Crystal record: Sr2Ca4La (P3m1)

The starting structure is a calculated one from the Alexandria database (agm005904269).

Structure relaxed by r2SCAN in our DFT code. Also run on that structure: the hybrid HSE06 (our DFT code). Relaxed separately: PBEsol (our DFT code) and the machine-learned potential MACE-MPA-0.

Computing times, on virtual CPUs of a shared AMD EPYC server
Method | k-points | One run
r2SCAN (our DFT code) | 11×11×2 | 87 s on 1 CPU
r2SCAN (VASP) | 11×11×2 | not given
PBEsol (our DFT code) | 11×11×2 | 52 s on 1 CPU
r2SCAN+SOC (our DFT code) | 11×11×2 | 2.3 min on 2 CPUs
HSE06 (our DFT code) | 10×10×2 | 64 s on 8 CPUs
HISS (our DFT code) | 10×10×2 | 56 s on 8 CPUs
MACE-MPA-0 | n/a | under 1 s on 1 CPU
One run is the wall time to compute the 7-atom cell from scratch, at fixed geometry with those k-points, plus any analysis of its bands, orbitals and charges, which differs between methods.

HSE06 tends to make a metal's bands too wide and its moments too large, so a GGA is often nearer to measurement. The density of states is a broadened average over interpolated bands, and can be 20% or more from the value at the Fermi level itself.

The crystal is trigonal, P3m1 (No. 156), with a = 3.991 Å, c = 23.254 Å. Its sites are Ca 1b (1/3, 2/3, 0.1491), 1b (1/3, 2/3, 0.4433), 1c (2/3, 1/3, 0.5810), 1c (2/3, 1/3, 0.8530); Sr 1a (0, 0, 0.0014), 1a (0, 0, 0.2965); La 1a (0, 0, 0.7164).

Property | Method and value
Formation energy (eV/atom) | r2SCAN gives 0.058, PBEsol gives 0.058, MACE-MPA-0 gives 0.047
Volume per atom (Å³) | r2SCAN gives 45.83, PBEsol gives 42.35, MACE-MPA-0 gives 44.53
Bulk modulus (GPa) | PBEsol gives 17, MACE-MPA-0 gives 18
Density of states at E_F (states/eV per atom) | r2SCAN gives 1.38, HSE06 gives 1.10, PBEsol gives 1.45
Shear modulus (GPa) | PBEsol gives 7, MACE-MPA-0 gives 9
Debye temperature from elasticity (K) | PBEsol gives 156, MACE-MPA-0 gives 172
Highest phonon at Γ (cm⁻¹) | PBEsol gives 143, MACE-MPA-0 gives 132

It has no band gap in r2SCAN. It has none in HSE06 or HISS either.

At 0 K, PBEsol finds no imaginary vibration at the zone centre. In r2SCAN it is unstable against its elements.